Crystal record: Au6Si2O7 (C2/m)

Au6Si2O7 was modelled from Ag6Si2O7 (C2/m) by replacing Ag by Au.

Method
The geometry is from r2SCAN (our DFT code, 500 eV cutoff) under symmetry constraints. Values from PBEsol (our DFT code) and the machine-learned potential MACE-MPA-0 follow a separate relaxation.

Computing times, on virtual CPUs of a shared AMD EPYC server
Method | k-points | One run
r2SCAN (our DFT code) | 4×4×3 | 2.4 min on 4 CPUs
r2SCAN (VASP) | 4×4×3 | not given
PBEsol (our DFT code) | 4×4×3 | 3.2 min on 2 CPUs
TASK (VASP) | 4×4×3 | not given
r2SCAN+rVV10 (our DFT code) | 4×4×3 | 90 s on 12 CPUs
HSE06 (our DFT code) | 4×4×3 | 1.7 min on 16 CPUs
MACE-MPA-0 | n/a | 1 s on 1 CPU
One run is the wall time to compute the 45-atom cell from scratch, at fixed geometry with those k-points, plus any analysis of its bands, orbitals and charges, which differs between methods.

An atom moved by 1.1 Å as the cell relaxed, so its bonds may not be those that it was built with. A machine-learned potential finds that this structure, once disturbed, distorts and gains at least 42 meV per atom. The density of states is a broadened average over interpolated bands, and can be 20% or more from the value at the Fermi level itself.

Structure
data_Au6Si2O7
_symmetry_space_group_name_H-M 'C2/m'
_symmetry_Int_Tables_number 12
_cell_length_a 13.443
_cell_length_b 10.18
_cell_length_c 10.04
_cell_angle_alpha 90
_cell_angle_beta 100.31
_cell_angle_gamma 90
loop_
_atom_site_label
_atom_site_fract_x
_atom_site_fract_y
_atom_site_fract_z
O1 0.7757 0 0.1965
O2 0.3614 0.1315 0.0671
O3 0.3605 0 0.299
O4 0.1754 0.1373 0.5745
O5 0.0768 0.1299 0.2341
O6 0.3405 0 0.5912
O7 0.1972 0 0.1012
O8 0 0 0
Si1 0.0857 0 0.1394
Si2 0.2333 0 0.6394
Si3 0.3219 0 0.1374
Au1 0.0702 0.3682 0.1258
Au2 0.2065 0.2305 0.3311
Au3 0.5115 0 0.3457
Au4 0.316 0.3129 0.1247
Au5 0.0362 0.1459 0.6446

Properties
Method | Formation energy (eV/atom) | Volume per atom (Å³) | Density of states within 0.4 eV of E_F (states/eV per atom)
r2SCAN | −0.950 | 15.02 | 0.11
PBEsol | −0.838 | 14.72 | 0.15
MACE-MPA-0 | −0.967 | 15.22 | n/a

It has no band gap in r2SCAN, and the states at the Fermi level are mainly Au d and O p.

Stability
At 0 K, PBEsol finds a vibration that is very soft or unstable.